Relaxed structures: CdSiN2

Biaxial strain was applied to CdSiN2 in the (001) plane. Positive strain is tensile. Indices refer to the conventional cell of the ordered crystal (I-42d). The atoms and the rest of the lattice relaxed, so that the only stress is the imposed one.

CdSiN2 (I-42d), relaxed in HSE06 (VASP):
{"group": "I-42d", "cell": {"a": 4.795, "c": 8.178}, "sites": [["Cd", "4a", 0, 0, 0], ["N", "8d", 0.1569, 0.75, 0.625], ["Si", "4b", 0, 0, 0.5]]}

CdSiN2 (I-42d), -2.4% biaxial strain in the (001) plane, relaxed in HSE06 (VASP):
{"group": "I-42d", "cell": {"a": 4.68, "c": 8.441}, "sites": [["Cd", "4a", 0, 0, 0], ["N", "8d", 0.1578, 0.75, 0.625], ["Si", "4b", 0, 0, 0.5]]}

CdSiN2 (I-42d), -2.4% biaxial strain in the (001) plane, relaxed in PBEsol (VASP):
{"group": "I-42d", "cell": {"a": 4.664, "c": 8.506}, "sites": [["Cd", "4a", 0, 0, 0], ["N", "8d", 0.1604, 0.75, 0.625], ["Si", "4b", 0, 0, 0.5]]}

CdSiN2 (I-42d), -1.2% biaxial strain in the (001) plane, relaxed in HSE06 (VASP):
{"group": "I-42d", "cell": {"a": 4.737, "c": 8.311}, "sites": [["Cd", "4a", 0, 0, 0], ["N", "8d", 0.1574, 0.75, 0.625], ["Si", "4b", 0, 0, 0.5]]}

CdSiN2 (I-42d), -1.2% biaxial strain in the (001) plane, relaxed in PBEsol (VASP):
{"group": "I-42d", "cell": {"a": 4.722, "c": 8.376}, "sites": [["Cd", "4a", 0, 0, 0], ["N", "8d", 0.16, 0.75, 0.625], ["Si", "4b", 0, 0, 0.5]]}

CdSiN2 (I-42d), +1.2% biaxial strain in the (001) plane, relaxed in HSE06 (VASP):
{"group": "I-42d", "cell": {"a": 4.852, "c": 8.042}, "sites": [["Cd", "4a", 0, 0, 0], ["N", "8d", 0.1564, 0.75, 0.625], ["Si", "4b", 0, 0, 0.5]]}

CdSiN2 (I-42d), +1.2% biaxial strain in the (001) plane, relaxed in PBEsol (VASP):
{"group": "I-42d", "cell": {"a": 4.836, "c": 8.106}, "sites": [["Cd", "4a", 0, 0, 0], ["N", "8d", 0.1591, 0.75, 0.625], ["Si", "4b", 0, 0, 0.5]]}

CdSiN2 (I-42d), +2.4% biaxial strain in the (001) plane, relaxed in HSE06 (VASP):
{"group": "I-42d", "cell": {"a": 4.91, "c": 7.905}, "sites": [["Cd", "4a", 0, 0, 0], ["N", "8d", 0.1558, 0.75, 0.625], ["Si", "4b", 0, 0, 0.5]]}

CdSiN2 (I-42d), +2.4% biaxial strain in the (001) plane, relaxed in PBEsol (VASP):
{"group": "I-42d", "cell": {"a": 4.894, "c": 7.968}, "sites": [["Cd", "4a", 0, 0, 0], ["N", "8d", 0.1585, 0.75, 0.625], ["Si", "4b", 0, 0, 0.5]]}

CdSiN2 (I-42d), +2.4% biaxial strain in the (001) plane, other dimensions held, relaxed in HSE06 (VASP):
{"group": "I-42d", "cell": {"a": 4.91, "c": 8.178}, "sites": [["Cd", "4a", 0, 0, 0], ["N", "8d", 0.1541, 0.75, 0.625], ["Si", "4b", 0, 0, 0.5]]}

CdSiN2 (I-42d), +2.4% biaxial strain in the (001) plane, other dimensions held, relaxed in PBEsol (VASP):
{"group": "I-42d", "cell": {"a": 4.894, "c": 8.243}, "sites": [["Cd", "4a", 0, 0, 0], ["N", "8d", 0.1569, 0.75, 0.625], ["Si", "4b", 0, 0, 0.5]]}
